Relaxed structures: Si6C5Ge

In Si6C5Ge, every Si atom was replaced by Sn or Pb. Each began in the structure of Si6C5Ge, and the atoms and the lattice relaxed within its symmetry.

Sn6C5Ge (P3m1), relaxed in rev-vdW-DF2 (VASP):
{"group": "P3m1", "cell": {"a": 3.641, "c": 18.839}, "sites": [["C", "1a", 0, 0, 0.1362], ["C", "1a", 0, 0, 0.4464], ["C", "1c", "2/3", "1/3", 0.2914], ["C", "1c", "2/3", "1/3", 0.6019], ["C", "1c", "2/3", "1/3", 0.9811], ["Ge", "1a", 0, 0, 0.7837], ["Sn", "1a", 0, 0, 0.0191], ["Sn", "1a", 0, 0, 0.329], ["Sn", "1a", 0, 0, 0.6393], ["Sn", "1c", "2/3", "1/3", 0.1742], ["Sn", "1c", "2/3", "1/3", 0.4839], ["Sn", "1c", "2/3", "1/3", 0.8637]]}

Pb6C5Ge (P3m1), unstable to distortion according to a learned potential, relaxed in rev-vdW-DF2 (VASP):
{"group": "P3m1", "cell": {"a": 3.812, "c": 19.877}, "sites": [["C", "1a", 0, 0, 0.1372], ["C", "1a", 0, 0, 0.4458], ["C", "1c", "2/3", "1/3", 0.2915], ["C", "1c", "2/3", "1/3", 0.6005], ["C", "1c", "2/3", "1/3", 0.9815], ["Ge", "1a", 0, 0, 0.783], ["Pb", "1a", 0, 0, 0.0205], ["Pb", "1a", 0, 0, 0.3289], ["Pb", "1a", 0, 0, 0.6383], ["Pb", "1c", "2/3", "1/3", 0.1749], ["Pb", "1c", "2/3", "1/3", 0.4828], ["Pb", "1c", "2/3", "1/3", 0.8652]]}
